Relaxed structures: La2Ir2Ga3Sb3

Biaxial strain was applied to La2Ir2Ga3Sb3 in the (001) plane. Positive strain is tensile. Indices refer to the conventional cell of the ordered crystal (Cm). The atoms and the rest of the lattice relaxed, so that the only stress is the imposed one.

La2Ir2Ga3Sb3 (Cm), -1% biaxial strain in the (001) plane, relaxed in PBE (GPAW):
{"group": "Cm", "cell": {"a": 11.527, "b": 4.598, "c": 9.365, "beta": 111.59}, "sites": [["Ga", "2a", 0.0728, 0.5, 0.8027], ["Ga", "2a", 0.2357, 0, 0.8693], ["Ga", "2a", 0.2449, 0.5, 0.0959], ["Ir", "2a", 0.3367, 0, 0.1542], ["Ir", "2a", 0.3479, 0, 0.6695], ["La", "2a", 0.004, 0, 0.9945], ["La", "2a", 0.0091, 0, 0.5169], ["Sb", "2a", 0.0726, 0.5, 0.2773], ["Sb", "2a", 0.2439, 0.5, 0.6585], ["Sb", "2a", 0.2534, 0, 0.3717]]}

La2Ir2Ga3Sb3 (Cm), +1% biaxial strain in the (001) plane, relaxed in PBE (GPAW):
{"group": "Cm", "cell": {"a": 11.759, "b": 4.691, "c": 9.29, "beta": 113.38}, "sites": [["Ga", "2a", 0.2483, 0, 0.9023], ["Ga", "2a", 0.2666, 0.5, 0.1299], ["Ga", "2a", 0.4299, 0, 0.2018], ["Ir", "2a", 0.1559, 0.5, 0.3239], ["Ir", "2a", 0.1619, 0.5, 0.8386], ["La", "2a", 0.4919, 0.5, 0.0052], ["La", "2a", 0.4923, 0.5, 0.4912], ["Sb", "2a", 0.2479, 0.5, 0.6268], ["Sb", "2a", 0.2578, 0, 0.3418], ["Sb", "2a", 0.4266, 0, 0.728]]}

La2Ir2Ga3Sb3 (Cm), +2% biaxial strain in the (001) plane, relaxed in PBE (GPAW):
{"group": "Cm", "cell": {"a": 11.873, "b": 4.737, "c": 9.259, "beta": 114.18}, "sites": [["Ga", "2a", 0.2452, 0, 0.9016], ["Ga", "2a", 0.2675, 0.5, 0.1296], ["Ga", "2a", 0.4314, 0, 0.2035], ["Ir", "2a", 0.1575, 0.5, 0.3211], ["Ir", "2a", 0.1614, 0.5, 0.8353], ["La", "2a", 0.4901, 0.5, 0.0051], ["La", "2a", 0.4925, 0.5, 0.4953], ["Sb", "2a", 0.2484, 0.5, 0.6262], ["Sb", "2a", 0.2584, 0, 0.3415], ["Sb", "2a", 0.4266, 0, 0.7304]]}

La2Ir2Ga3Sb3 (Cm), +2% biaxial strain in the (001) plane, other dimensions held, relaxed in PBE (GPAW):
{"group": "Cm", "cell": {"a": 11.876, "b": 4.737, "c": 9.351, "beta": 112.89}, "sites": [["Ga", "2a", 0.0683, 0.5, 0.797], ["Ga", "2a", 0.2344, 0, 0.8701], ["Ga", "2a", 0.2516, 0.5, 0.097], ["Ir", "2a", 0.336, 0, 0.1596], ["Ir", "2a", 0.3441, 0, 0.6743], ["La", "2a", 0.0096, 0, 0.9963], ["La", "2a", 0.0102, 0, 0.5101], ["Sb", "2a", 0.0701, 0.5, 0.2718], ["Sb", "2a", 0.245, 0.5, 0.6614], ["Sb", "2a", 0.2517, 0, 0.3729]]}
